Relaxed structures: LiAgH3

Films of LiAgH3 with (11-20) faces were cut to different thicknesses. Each has the bulk's composition, and bare surfaces. Indices refer to the conventional cell of the ordered crystal (R3c). The in-plane lattice was held at the bulk's, and all atoms relaxed.

The (11-20) surface of LiAgH3 (R3c), 5.0 Å film, relaxed in PBE (GPAW):
20
Lattice="7.2735 0.0007 0 -0.416 5.2716 0 0 0 17.6237" pbc="T T F"
H 3.359 1.02 6.737
H -0.026 4.097 6.685
H 5.21 2.55 7.135
Ag 3.499 2.526 7.482
Ag -0.147 2.561 7.509
Li 5.536 4.732 7.521
Li 1.575 5.033 7.583
H 1.757 2.547 7.794
H 3.631 4.131 8.042
H 6.968 0.971 8.215
H 6.76 3.607 9.408
H 3.839 1.495 9.582
H 1.549 5.183 9.829
Li 1.783 2.397 10.04
Li 5.744 2.096 10.103
Ag -0.355 5.196 10.114
Ag 3.291 5.162 10.142
H 5.001 5.186 10.489
H 0.182 1.461 10.939
H 3.151 3.656 10.887

The (11-20) surface of LiAgH3 (R3c), 7.5 Å film, relaxed in PBE (GPAW):
30
Lattice="7.2735 0.0007 0 -0.416 5.2716 0 0 0 20.1217" pbc="T T F"
H 3.39 0.997 6.561
H -0.021 4.135 6.582
H 5.222 2.588 7.038
Ag 3.491 2.486 7.363
Ag -0.158 2.602 7.399
Li 5.5 4.767 7.44
Li 1.662 4.971 7.386
H 1.726 2.499 7.562
H 3.569 4.08 7.975
H 6.94 1.042 8.135
H 6.726 3.672 9.182
H 3.835 1.483 9.284
H 1.458 5.204 9.762
Li 5.671 2.172 10.002
Ag -0.359 5.191 10.041
Li 2.035 2.171 10.119
Ag 3.278 5.191 10.081
H 5.095 5.204 10.359
H 0.198 1.483 10.838
H 3.089 3.672 10.939
H 3.303 1.042 11.987
H -0.068 4.079 12.147
H 5.363 2.5 12.56
Ag 3.479 2.602 12.723
Li 1.863 4.766 12.682
Li 5.299 4.972 12.736
Ag -0.145 2.485 12.759
H 1.585 2.588 13.084
H 3.615 4.136 13.54
H 7.026 0.997 13.56

The (11-20) surface of LiAgH3 (R3c), 10.0 Å film, relaxed in PBE (GPAW):
40
Lattice="7.2735 0.0007 0 -0.416 5.2716 0 0 0 22.6197" pbc="T T F"
H 3.389 1.082 6.391
H -0.05 4.233 6.453
H 5.197 2.696 6.97
Ag 3.451 2.556 7.21
Ag -0.16 2.684 7.234
H 1.697 2.496 7.25
Li 1.554 5.171 7.276
Li 5.477 4.81 7.436
H 3.46 4.14 7.889
H 6.968 1.143 8.008
H 6.755 3.644 9.013
H 3.826 1.436 9.096
Li 5.729 2.005 9.616
H 1.448 5.18 9.639
Ag 3.301 5.096 9.823
Ag -0.332 5.063 10.022
H 5.119 5.116 10.059
Li 2.189 2.027 10.307
H 0.166 1.347 10.84
H 3.124 3.683 10.871
H 3.332 1.047 11.748
H -0.042 3.983 11.78
Li 1.981 4.663 12.313
Ag -0.124 2.428 12.597
H 5.327 2.48 12.561
Ag 3.509 2.46 12.797
H 1.656 2.544 12.98
Li 5.521 4.64 13.004
H 3.618 4.072 13.524
H 6.963 1.009 13.607
H 6.76 3.779 14.611
H 3.668 1.504 14.731
Li 5.685 2.174 15.184
Li 1.762 2.536 15.344
Ag 0.048 0.048 15.386
H 1.489 5.132 15.37
Ag 3.243 5.192 15.41
H 5.405 0.06 15.65
H 0.158 1.598 16.167
H 3.181 3.718 16.229
